Relaxed structures: Al2O3

Biaxial strain was applied to Al2O3 in the (0001) plane. Positive strain is tensile. The atoms and the rest of the lattice relaxed, so that the only stress is the imposed one.

Al2O3 (R-3), relaxed in PBE (VASP):
{"group": "R-3", "cell": {"a": 4.85, "c": 13.563}, "sites": [["Al", "3a", 0, 0, 0], ["Al", "3b", 0, 0, 0.5], ["Al", "6c", 0, 0, 0.3067], ["O", "18f", 0.0119, 0.3123, 0.5919]]}

Al2O3 (R-3), -1.5% biaxial strain in the (0001) plane, relaxed in PBE (VASP):
{"group": "R-3", "cell": {"a": 4.777, "c": 13.649}, "sites": [["Al", "3a", 0, 0, 0], ["Al", "3b", 0, 0, 0.5], ["Al", "6c", 0, 0, 0.3077], ["O", "18f", 0.0124, 0.3135, 0.5917]]}

Al2O3 (R-3), -1.5% biaxial strain in the (0001) plane, relaxed in PBEsol (SIESTA):
{"group": "R-3", "cell": {"a": 4.76, "c": 13.55}, "sites": [["Al", "3a", 0, 0, 0], ["Al", "3b", 0, 0, 0.5], ["Al", "6c", 0, 0, 0.3068], ["O", "18f", 0.0145, 0.3145, 0.5912]]}

Al2O3 (R-3), -3% biaxial strain in the (0001) plane, relaxed in PBE (VASP):
{"group": "R-3", "cell": {"a": 4.704, "c": 13.738}, "sites": [["Al", "3a", 0, 0, 0], ["Al", "3b", 0, 0, 0.5], ["Al", "6c", 0, 0, 0.3088], ["O", "18f", 0.0128, 0.6981, 0.5914]]}

Al2O3 (R-3), -3% biaxial strain in the (0001) plane, relaxed in PBEsol (SIESTA):
{"group": "R-3", "cell": {"a": 4.688, "c": 13.646}, "sites": [["Al", "3a", 0, 0, 0], ["Al", "3b", 0, 0, 0.5], ["Al", "6c", 0, 0, 0.3081], ["O", "18f", 0.0148, 0.699, 0.591]]}

Al2O3 (R-3), -4.5% biaxial strain in the (0001) plane, relaxed in PBE (VASP):
{"group": "R-3", "cell": {"a": 4.631, "c": 13.831}, "sites": [["Al", "3a", 0, 0, 0], ["Al", "3b", 0, 0, 0.5], ["Al", "6c", 0, 0, 0.3101], ["O", "18f", 0.0131, 0.6971, 0.5912]]}

Al2O3 (R-3), -4.5% biaxial strain in the (0001) plane, relaxed in PBEsol (SIESTA):
{"group": "R-3", "cell": {"a": 4.615, "c": 13.744}, "sites": [["Al", "3a", 0, 0, 0], ["Al", "3b", 0, 0, 0.5], ["Al", "6c", 0, 0, 0.3095], ["O", "18f", 0.0149, 0.6978, 0.5908]]}

Al2O3 (R-3), -4.5% biaxial strain in the (0001) plane, other dimensions held, relaxed in PBE (VASP):
{"group": "R-3", "cell": {"a": 4.631, "c": 13.563}, "sites": [["Al", "3a", 0, 0, 0], ["Al", "3b", 0, 0, 0.5], ["Al", "6c", 0, 0, 0.3088], ["O", "18f", 0.0138, 0.6973, 0.5905]]}

Al2O3 (R-3), -4.5% biaxial strain in the (0001) plane, other dimensions held, relaxed in PBEsol (SIESTA):
{"group": "R-3", "cell": {"a": 4.615, "c": 13.459}, "sites": [["Al", "3a", 0, 0, 0], ["Al", "3b", 0, 0, 0.5], ["Al", "6c", 0, 0, 0.308], ["O", "18f", 0.0156, 0.651, 0.2567]]}
